Relaxed structures: ZrTiGe2Te2

In ZrTiGe2Te2, every Zr atom was replaced by Sn or Hf. Each began in the structure of ZrTiGe2Te2, and the atoms and the lattice relaxed within its symmetry.

ZrTiGe2Te2 (P4mm), relaxed in LDA (VASP):
{"group": "P4mm", "cell": {"a": 3.771, "c": 8.273}, "sites": [["Ge", "2c", 0, 0.5, 0.2366], ["Te", "1a", 0, 0, 0.5981], ["Te", "1b", 0.5, 0.5, 0.84], ["Ti", "1b", 0.5, 0.5, 0.4764], ["Zr", "1a", 0, 0, 0.9792]]}

ZrTiGe2Te2 (P4mm), relaxed in rMS-RPBEl (VASP):
{"group": "P4mm", "cell": {"a": 3.821, "c": 8.379}, "sites": [["Ge", "2c", 0, 0.5, 0.2375], ["Te", "1a", 0, 0, 0.5986], ["Te", "1b", 0.5, 0.5, 0.8387], ["Ti", "1b", 0.5, 0.5, 0.4754], ["Zr", "1a", 0, 0, 0.9791]]}

ZrTiGe2Te2 (P4mm), relaxed in HSE06 (our DFT code):
{"group": "P4mm", "cell": {"a": 3.815, "c": 8.346}, "sites": [["Ge", "2c", 0, 0.5, 0.2365], ["Te", "1a", 0, 0, 0.5984], ["Te", "1b", 0.5, 0.5, 0.8408], ["Ti", "1b", 0.5, 0.5, 0.4755], ["Zr", "1a", 0, 0, 0.979]]}

SnTiGe2Te2 (P4mm), relaxed in HSE06 (our DFT code):
{"group": "P4mm", "cell": {"a": 3.831, "c": 9.084}, "sites": [["Ge", "2c", 0, 0.5, 0.2496], ["Sn", "1a", 0, 0, 0.9918], ["Te", "1a", 0, 0, 0.5771], ["Te", "1b", 0.5, 0.5, 0.8276], ["Ti", "1b", 0.5, 0.5, 0.4712]]}

HfTiGe2Te2 (P4mm), relaxed in LDA (VASP):
{"group": "P4mm", "cell": {"a": 3.765, "c": 8.21}, "sites": [["Ge", "2c", 0, 0.5, 0.2348], ["Hf", "1a", 0, 0, 0.9798], ["Te", "1a", 0, 0, 0.5993], ["Te", "1b", 0.5, 0.5, 0.842], ["Ti", "1b", 0.5, 0.5, 0.4761]]}

HfTiGe2Te2 (P4mm), relaxed in rMS-RPBEl (VASP):
{"group": "P4mm", "cell": {"a": 3.816, "c": 8.298}, "sites": [["Ge", "2c", 0, 0.5, 0.2345], ["Hf", "1a", 0, 0, 0.9798], ["Te", "1a", 0, 0, 0.6007], ["Te", "1b", 0.5, 0.5, 0.8418], ["Ti", "1b", 0.5, 0.5, 0.4755]]}

HfTiGe2Te2 (P4mm), relaxed in HSE06 (our DFT code):
{"group": "P4mm", "cell": {"a": 3.814, "c": 8.303}, "sites": [["Ge", "2c", 0, 0.5, 0.2355], ["Hf", "1a", 0, 0, 0.9797], ["Te", "1a", 0, 0, 0.5989], ["Te", "1b", 0.5, 0.5, 0.8417], ["Ti", "1b", 0.5, 0.5, 0.4756]]}
